ZrFeSi (P4/nmm)

This crystal was built from ScFeSi (Pnma) by replacing Sc by Lu, then relaxing it anew from a structure of space group P4/nmm, then replacing Lu by Zr.

How was it computed?
Structure relaxed by r2SCAN in our DFT code. Relaxed separately: the hybrid HSE06 (our DFT code), PBEsol (our DFT code) and the machine-learned potential MACE-MPA-0.

Computing times, on virtual CPUs of a shared AMD EPYC server
Method | k-points | One run
r2SCAN (our DFT code) | 10×10×6 | 43 s on 1 CPU
PBEsol (our DFT code) | 10×10×6 | 32 s on 1 CPU
r2SCAN+rVV10 (VASP) | 10×10×6 | not given
HSE06 (our DFT code) | 8×8×5 | 37 s on 4 CPUs
HISS (our DFT code) | 8×8×5 | 38 s on 4 CPUs
MACE-MPA-0 | n/a | under 1 s on 1 CPU
PBEsol+DMFT (w2dynamics) | 12×12×8 | not given
One run is the wall time to compute the 6-atom cell from scratch, at fixed geometry with those k-points, plus any analysis of its bands, orbitals and charges, which differs between methods. DMFT's k-points and times are for primitive cells, which can have fewer atoms, and one run covers its bands and all the iterations of its loop.

The properties listed below are for a state with no moment on Fe. HSE06 tends to make a metal's bands too wide and its moments too large, so a GGA is often nearer to measurement. The density of states is a broadened average over interpolated bands, and can be 20% or more from the value at the Fermi level itself.

Where are the atoms?
The crystal is tetragonal (P4/nmm). Its primitive cell in POSCAR format:
ZrFeSi
1.0
3.8501 0 0
0 3.8501 0
0 0 6.1915
Si Zr Fe
2 2 2
Direct
0.5 0 0.7943
0 0.5 0.2057
0.5 0 0.3099
0 0.5 0.6901
0 0 0
0.5 0.5 0

What is known of its stability?
At 0 K, PBEsol finds no imaginary vibration at the zone centre.

What does the calculation predict?
Property | r2SCAN | HSE06 | PBEsol | MACE-MPA-0
Formation energy (eV/atom) | −0.608 | −0.407 | −0.819 | −0.754
Volume per atom (Å³) | 15.30 | 15.21 | 14.93 | 15.11
Bulk modulus (GPa) | 151 | 151 | 160 | 172
Density of states at E_F (states/eV per atom) | 0.45 | 0.30 | 0.61 | n/a
Shear modulus (GPa) | 91 | 99 | 86 | 90
Debye temperature from elasticity (K) | 503 | 524 | 491 | 503
Highest phonon at Γ (cm⁻¹) | n/a | 420 | 418 | 360

It has no band gap in r2SCAN, and the states at the Fermi level are mainly Fe d and Zr d. It has none in HSE06 or HISS either. Dynamical mean-field theory (PBEsol+DMFT in w2dynamics; U = 6.6 eV and J = 0.82 eV on Fe d) describes the paramagnet at 600 K. Such results depend on U and J. The paramagnet is a Fermi liquid. It has a mass enhancement of 1.2 and no large unscreened d moment.

What has been measured?
A sample of this composition has been made, with a cell that fits Pnma (Stein et al., 2019).